Relaxed structures: Ge2Te3

Films of Ge2Te3 with (11-20) faces were cut to different thicknesses. Each has the bulk's composition, and bare surfaces. The in-plane lattice was held at the bulk's, and all atoms relaxed.

Ge2Te3 (R-3m), relaxed in PBEsol (GPAW):
{"group": "R-3m", "cell": {"a": 3.977, "c": 28.612}, "sites": [["Ge", "6c", 0, 0, 0.3977], ["Te", "3a", 0, 0, 0], ["Te", "6c", 0, 0, 0.2133]]}

Ge2Te3 (R-3m), relaxed in r2SCAN (VASP):
{"group": "R-3m", "cell": {"a": 4.007, "c": 30.494}, "sites": [["Ge", "6c", 0, 0, 0.3945], ["Te", "3a", 0, 0, 0], ["Te", "6c", 0, 0, 0.2208]]}

The (11-20) surface of Ge2Te3 (R-3m), 4.1 Å film, relaxed in PBEsol (GPAW):
10
Lattice="9.8095 0.0358 0 -1.6365 6.6905 0 0 0 15.0286" pbc="T T F"
Te 3.044 2.234 6.323
Te -0.818 3.345 6.282
Te 5.129 4.493 6.323
Ge 7.809 0.473 6.944
Ge 0.364 6.253 6.944
Ge 1.183 2.908 8.085
Ge 6.99 3.818 8.085
Te 0 0 8.747
Te 5.948 1.147 8.706
Te 2.225 5.579 8.706

The (11-20) surface of Ge2Te3 (R-3m), 6.1 Å film, relaxed in PBEsol (GPAW):
15
Lattice="9.8095 0.0358 0 -1.6365 6.6905 0 0 0 17.0572" pbc="T T F"
Te 2.856 1.459 6.441
Te 5.317 5.267 6.441
Te -0.818 3.345 6.468
Ge 7.521 1.038 7.11
Ge 0.652 5.688 7.11
Te 0 0 8.529
Te 5.27 1.825 8.529
Ge 1.209 2.536 8.529
Ge 6.964 4.19 8.529
Te 2.903 4.901 8.529
Ge 7.521 1.038 9.947
Ge 0.652 5.688 9.947
Te 2.856 1.459 10.616
Te -0.818 3.345 10.589
Te 5.317 5.267 10.616

The (11-20) surface of Ge2Te3 (R-3m), 8.1 Å film, relaxed in PBEsol (GPAW):
20
Lattice="9.8095 0.0358 0 -1.6365 6.6905 0 0 0 19.0858" pbc="T T F"
Te 2.738 1.322 6.042
Te 5.435 5.405 6.042
Te -0.818 3.345 6.281
Ge 7.889 0.941 7.083
Ge 0.284 5.785 7.083
Ge 1.332 2.432 8.025
Ge 6.841 4.294 8.025
Te 5.922 1.719 8.649
Te 2.251 5.007 8.649
Te 0 0 8.78
Te -0.818 3.345 10.306
Te 3.069 1.662 10.437
Te 5.104 5.064 10.437
Ge 7.659 0.949 11.061
Ge 0.514 5.777 11.061
Ge 1.102 2.44 12.002
Ge 7.071 4.286 12.002
Te 0 0 12.805
Te 6.253 2.059 13.044
Te 1.92 4.667 13.044

The (11-20) surface of Ge2Te3 (R-3m), 8.1 Å film, relaxed in r2SCAN (VASP) (doubtful: this method may have relaxed the cell to another structure than the given one):
20
Lattice="10.4281 0.1691 0 -1.649 6.7416 0 0 0 19.0858" pbc="T T F"
Te 2.852 1.371 5.882
Te -0.825 3.371 5.896
Te 5.927 5.54 5.882
Ge 8.468 1.089 6.754
Ge 0.311 5.821 6.754
Ge 1.18 2.447 7.572
Ge 7.599 4.464 7.572
Te 6.595 2.114 8.268
Te 2.184 4.796 8.268
Te 0 0 8.459
Te -0.825 3.371 10.627
Te 3.009 1.426 10.818
Te 5.77 5.485 10.818
Ge 8.424 1.093 11.514
Ge 0.355 5.818 11.514
Ge 1.136 2.451 12.332
Ge 7.643 4.46 12.332
Te 0 0 13.189
Te 6.751 2.169 13.204
Te 2.028 4.742 13.204

The (11-20) surface of Ge2Te3 (R-3m), 10.1 Å film, relaxed in PBEsol (GPAW):
25
Lattice="9.8095 0.0358 0 -1.6365 6.6905 0 0 0 21.1144" pbc="T T F"
Te 2.784 1.52 6.267
Te -0.818 3.345 6.339
Te 5.389 5.206 6.267
Ge 7.871 0.874 6.991
Ge 0.302 5.852 6.991
Ge 1.222 2.532 8.308
Ge 6.951 4.194 8.308
Te 5.673 1.651 8.414
Te 2.5 5.075 8.414
Te 0 0 8.745
Ge 7.257 1.076 10.557
Te 2.95 1.652 10.557
Te -0.818 3.345 10.557
Te 5.223 5.075 10.557
Ge 0.916 5.651 10.557
Te 0 0 12.37
Te 5.673 1.651 12.701
Te 2.5 5.075 12.701
Ge 1.222 2.532 12.806
Ge 6.951 4.194 12.806
Ge 7.871 0.874 14.123
Ge 0.302 5.852 14.123
Te 2.784 1.52 14.847
Te -0.818 3.345 14.775
Te 5.389 5.206 14.847

The (11-20) surface of Ge2Te3 (R-3m), 10.1 Å film, relaxed in r2SCAN (VASP):
25
Lattice="10.4281 0.1691 0 -1.649 6.7416 0 0 0 21.1144" pbc="T T F"
Te 2.769 1.347 6.044
Te 6.01 5.564 6.044
Te -0.825 3.371 6.267
Ge 8.471 1.083 6.967
Ge 0.308 5.828 6.967
Ge 1.322 2.407 8.088
Ge 7.457 4.504 8.088
Te 6.326 1.949 8.368
Te 2.453 4.961 8.368
Te 0 0 8.679
Ge 7.8 1.369 10.557
Te 2.978 1.464 10.557
Te -0.825 3.371 10.557
Te 5.801 5.447 10.557
Ge 0.979 5.542 10.557
Te 0 0 12.435
Te 6.326 1.949 12.746
Te 2.453 4.961 12.746
Ge 1.322 2.407 13.027
Ge 7.457 4.504 13.027
Ge 8.471 1.083 14.147
Ge 0.308 5.828 14.147
Te -0.825 3.371 14.848
Te 2.769 1.347 15.071
Te 6.01 5.564 15.071
